Crystal record: AgNaTa2O6 (Amm2)

This crystal was derived from KNaTa2O6 (Amm2; itself made from KNbO3 by substitution) by replacing K by Ag.

The geometry is from PBEsol (VASP, 520 eV cutoff) under symmetry constraints. Single-point runs followed with the hybrid HSE06@PBE (GPAW). Values from the machine-learned potential SevenNet-0 follow a separate relaxation.

Computing times, on virtual CPUs of a shared Intel Xeon server
Method | k-points | One run
PBEsol (VASP) | 3×6×6 | not given
r2SCAN+rVV10 (VASP) | 3×6×6 | not given
HSE06@PBE (GPAW) | 2×3×3 | 1.9 min on 2 CPUs
SevenNet-0 | n/a | under 1 s on 1 CPU
One run is the wall time to compute the 10-atom cell from scratch, at fixed geometry with those k-points, plus any analysis of its bands, orbitals and charges, which differs between methods.

A machine-learned potential finds that this structure, once disturbed, distorts and gains at least 17 meV per atom. The relaxed crystal lies within 0.1 Å of the higher symmetry P4/mmm. In a test of crystals so near a higher symmetry, about one in twenty had stopped over 1 meV per atom short of its minimum.

The crystal is orthorhombic (Amm2). Its primitive cell in POSCAR format:
AgNaTa2O6
1.0
0 0 7.9045
-3.9503 -0.0001 0
0.0001 -3.9503 0
O Na Ag Ta
6 1 1 2
Direct
0.7546 0.5219 0.0222
0.7546 0.0222 0.5219
0 0.0222 0.0222
0.2454 0.5219 0.0222
0.2454 0.0222 0.5219
0.5 0.0221 0.0221
0 0.5203 0.5203
0.5 0.5209 0.5209
0.7504 0.0211 0.0211
0.2496 0.0211 0.0211

Ta has 6 O at 1.97 to 1.98 Å.

Property | Method and value
Band gap (eV) | PBEsol gives 2.12, HSE06@PBE gives 3.99
Formation energy (eV/atom) | PBEsol gives −2.365, SevenNet-0 gives −2.344
Volume per atom (Å³) | PBEsol gives 12.34, SevenNet-0 gives 12.70
Bulk modulus (GPa) | PBEsol gives 213
Mean electronic permittivity | PBEsol gives 5.93

In PBEsol the gap is indirect; the valence edge is mainly O p; the conduction edge is mainly Ta d.

At 0 K, PBEsol finds a vibration that is very soft or unstable.